Relaxed structures: HfSn3S6Se2

One point defect at a time was put into HfSn3S6Se2: Se-on-S antisite (site 5 of 6); Sn interstitial. The perfect cell has 36 atoms. Its lattice was held, and the atoms relaxed.

A neutral Se-on-S antisite (site 5 of 6) in HfSn3S6Se2 (P3m1), 36-atom cell, relaxed in r2SCAN+D3(BJ) (VASP):
{"group": "P31m", "cell": {"a": 6.392, "c": 24.1}, "sites": [["Hf", "3c", 0, 0.3369, 0.5654], ["S", "1a", 0, 0, 0.2562], ["S", "1a", 0, 0, 0.7474], ["S", "2b", "1/3", "2/3", 0.256], ["S", "2b", "1/3", "2/3", 0.507], ["S", "2b", "1/3", "2/3", 0.7474], ["S", "3c", 0, 0.3334, 0.8678], ["S", "3c", 0, 0.3342, 0.3765], ["S", "3c", 0, 0.6693, 0.6232], ["Se", "1a", 0, 0, 0.4996], ["Se", "1a", 0, 0, 0.9947], ["Se", "2b", "1/3", "2/3", 0.9947], ["Se", "3c", 0, 0.6667, 0.1288], ["Sn", "3c", 0, 0.3333, 0.0618], ["Sn", "3c", 0, 0.6665, 0.3163], ["Sn", "3c", 0, 0.6667, 0.8076]]}

A neutral Se-on-S antisite (site 5 of 6) in HfSn3S6Se2 (P3m1), 36-atom cell, relaxed in rev-vdW-DF2 (VASP):
{"group": "P31m", "cell": {"a": 6.425, "c": 23.885}, "sites": [["Hf", "3c", 0, 0.3371, 0.5655], ["S", "1a", 0, 0, 0.2543], ["S", "1a", 0, 0, 0.7463], ["S", "2b", "1/3", "2/3", 0.254], ["S", "2b", "1/3", "2/3", 0.5061], ["S", "2b", "1/3", "2/3", 0.7463], ["S", "3c", 0, 0.3333, 0.87], ["S", "3c", 0, 0.3345, 0.3778], ["S", "3c", 0, 0.6695, 0.624], ["Se", "1a", 0, 0, 0.4985], ["Se", "1a", 0, 0, 0.9925], ["Se", "2b", "1/3", "2/3", 0.9925], ["Se", "3c", 0, 0.6667, 0.1304], ["Sn", "3c", 0, 0.3333, 0.0616], ["Sn", "3c", 0, 0.6664, 0.3161], ["Sn", "3c", 0, 0.6666, 0.8081]]}

A neutral Sn interstitial in HfSn3S6Se2 (P3m1), 36-atom cell, spin-polarized, relaxed in r2SCAN+D3(BJ) (VASP):
{"group": "P31m", "cell": {"a": 6.392, "c": 24.1}, "sites": [["Hf", "1a", 0, 0, 0.5704], ["Hf", "2b", "1/3", "2/3", 0.5706], ["S", "1a", 0, 0, 0.3907], ["S", "1a", 0, 0, 0.8672], ["S", "2b", "1/3", "2/3", 0.3914], ["S", "2b", "1/3", "2/3", 0.8675], ["S", "3c", 0, 0.3332, 0.6283], ["S", "3c", 0, 0.6641, 0.2678], ["S", "3c", 0, 0.6664, 0.7473], ["S", "3c", 0, 0.6666, 0.5125], ["Se", "3c", 0, 0.3462, 0.1264], ["Se", "3c", 0, 0.6659, 0.9867], ["Sn", "1a", 0, 0, 0.0527], ["Sn", "1a", 0, 0, 0.1968], ["Sn", "2b", "1/3", "2/3", 0.0528], ["Sn", "3c", 0, 0.3328, 0.3321], ["Sn", "3c", 0, 0.3332, 0.8072]]}

A neutral Sn interstitial in HfSn3S6Se2 (P3m1), 36-atom cell, spin-polarized, relaxed in rev-vdW-DF2 (VASP):
{"group": "P31m", "cell": {"a": 6.425, "c": 23.885}, "sites": [["Hf", "1a", 0, 0, 0.5709], ["Hf", "2b", "1/3", "2/3", 0.5712], ["S", "1a", 0, 0, 0.3935], ["S", "1a", 0, 0, 0.8689], ["S", "2b", "1/3", "2/3", 0.3939], ["S", "2b", "1/3", "2/3", 0.8693], ["S", "3c", 0, 0.3331, 0.6296], ["S", "3c", 0, 0.6628, 0.2672], ["S", "3c", 0, 0.6663, 0.7459], ["S", "3c", 0, 0.6665, 0.5122], ["Se", "3c", 0, 0.3519, 0.127], ["Se", "3c", 0, 0.6675, 0.983], ["Sn", "1a", 0, 0, 0.0518], ["Sn", "1a", 0, 0, 0.1959], ["Sn", "2b", "1/3", "2/3", 0.0506], ["Sn", "3c", 0, 0.3321, 0.3331], ["Sn", "3c", 0, 0.3332, 0.8074]]}
